Tetragonal Y5NiAu4 from first principles

The starting structure is a calculated one from the Alexandria database (agm006113570).

Structure relaxed by r2SCAN in our DFT code. Also run on that structure: the hybrid HSE06 (our DFT code). Relaxed separately: PBEsol (our DFT code) and the machine-learned potential SevenNet-l3i5.

Computing times, on virtual CPUs of a shared AMD EPYC server
Method | k-points | One run
r2SCAN (our DFT code) | 9×9×2 | 84 s on 1 CPU
r2SCAN (VASP) | 9×9×2 | not given
PBEsol (our DFT code) | 9×9×2 | 45 s on 1 CPU
r2SCAN+rVV10 (our DFT code) | 9×9×2 | 43 s on 1 CPU
HSE06 (our DFT code) | 9×9×2 | 54 s on 8 CPUs
HISS (our DFT code) | 9×9×2 | 37 s on 8 CPUs
SevenNet-l3i5 | n/a | under 1 s on 1 CPU
One run is the wall time to compute the 10-atom cell from scratch, at fixed geometry with those k-points, plus any analysis of its bands, orbitals and charges, which differs between methods.

The properties listed below are for a state with no moment on Ni. HSE06 tends to make a metal's bands too wide and its moments too large, so a GGA is often nearer to measurement. The density of states is a broadened average over interpolated bands, and can be 20% or more from the value at the Fermi level itself.

data_Y5NiAu4
_symmetry_space_group_name_H-M 'P4/mmm'
_symmetry_Int_Tables_number 123
_cell_length_a 3.559
_cell_length_b 3.559
_cell_length_c 17.622
_cell_angle_alpha 90
_cell_angle_beta 90
_cell_angle_gamma 90
loop_
_atom_site_label
_atom_site_fract_x
_atom_site_fract_y
_atom_site_fract_z
Ni1 0.5 0.5 0.5
Y1 0 0 0
Y2 0 0 0.2038
Y3 0 0 0.4077
Au1 0.5 0.5 0.1013
Au2 0.5 0.5 0.3067

Property | r2SCAN | HSE06 | PBEsol | SevenNet-l3i5
Formation energy (eV/atom) | −0.802 | n/a | −0.753 | −0.766
Volume per atom (Å³) | 22.32 | n/a | 21.66 | 22.90
Bulk modulus (GPa) | n/a | n/a | 96 | n/a
Density of states at E_F (states/eV per atom) | 0.60 | 0.51 | 0.66 | n/a
Highest phonon at Γ (cm⁻¹) | n/a | n/a | 181 | 168

It has no band gap in r2SCAN. It has none in HSE06 or HISS either.

At 0 K, PBEsol finds no imaginary vibration at the zone centre, though SevenNet-l3i5 finds it unstable against strain.